Crystal record: LiTaO2 (P-6m2)

This crystal was derived from LiNbO2 (P63/mmc) by replacing Nb by Ta, then rearranging the Li and Ta atoms into a pattern of space group P-6m2.

Method
The geometry is from r2SCAN (VASP, 520 eV cutoff) under symmetry constraints.

Computing times, on virtual CPUs of a shared Intel Xeon server
Method | k-points | One run
r2SCAN (VASP) | 13×13×2 | 4.3 min on 4 CPUs
SCAN (VASP) | 13×13×2 | 53 min on 2 CPUs
MVS (VASP) | 13×13×2 | 6.8 min on 2 CPUs
One run is the wall time to compute the 16-atom cell from scratch, at fixed geometry with those k-points, plus any analysis of its bands, orbitals and charges, which differs between methods.

A machine-learned potential finds that this structure, once disturbed, distorts and gains at least 114 meV per atom. The density of states is a broadened average over interpolated bands, and can be 20% or more from the value at the Fermi level itself.

Properties
Property | r2SCAN
Formation energy (eV/atom) | −1.960
Volume per atom (Å³) | 10.07
Density of states within 0.4 eV of E_F (states/eV per atom) | 0.45

It has no band gap in r2SCAN, and the states at the Fermi level are mainly O p and Ta d. The hybrid HSE06 in the program VASP has no result, as it failed a test of convergence. The machine-learned potential MACE-MPA-0 has no result, as it relaxes the crystal to another structure.

Stability
In r2SCAN another ordering, of space group P63/mmc, lies 663 meV/atom lower.

Structure
data_LiTaO2
_symmetry_space_group_name_H-M 'P-6m2'
_symmetry_Int_Tables_number 187
_cell_length_a 2.859
_cell_length_b 2.859
_cell_length_c 22.767
_cell_angle_alpha 90
_cell_angle_beta 90
_cell_angle_gamma 120
loop_
_atom_site_label
_atom_site_fract_x
_atom_site_fract_y
_atom_site_fract_z
Li1 0 0 0.0986
Ta1 0 0 0.3783
O1 0.3333 0.6667 0.183
O2 0.3333 0.6667 0.3016
O3 0.6667 0.3333 0.0599
O4 0.6667 0.3333 0.4401
Li2 0.3333 0.6667 0
Li3 0.3333 0.6667 0.5
Ta2 0.6667 0.3333 0.2379